Relaxed structures: TaWS2Se2

In TaWS2Se2, one Ta atom in 4 was replaced by Nb or In. All runs used one cell of 24 atoms, in which the atoms and the lattice relaxed.

Nb substituting for Ta in TaWS2Se2 (P-6m2), 1 in 4, relaxed in PBE+D3(BJ) (GPAW):
{"group": "P-6m2", "cell": {"a": 6.581, "c": 12.314}, "sites": [["Nb", "1b", 0, 0, 0.5], ["S", "2h", "1/3", "2/3", 0.3746], ["S", "6n", 0.3325, 0.1662, 0.3718], ["Se", "2g", 0, 0, 0.1363], ["Se", "6n", 0.0001, 0.5001, 0.1364], ["Ta", "3k", 0.5031, 0.0062, 0.5], ["W", "1c", "1/3", "2/3", 0], ["W", "3j", 0.3335, 0.1668, 0]]}
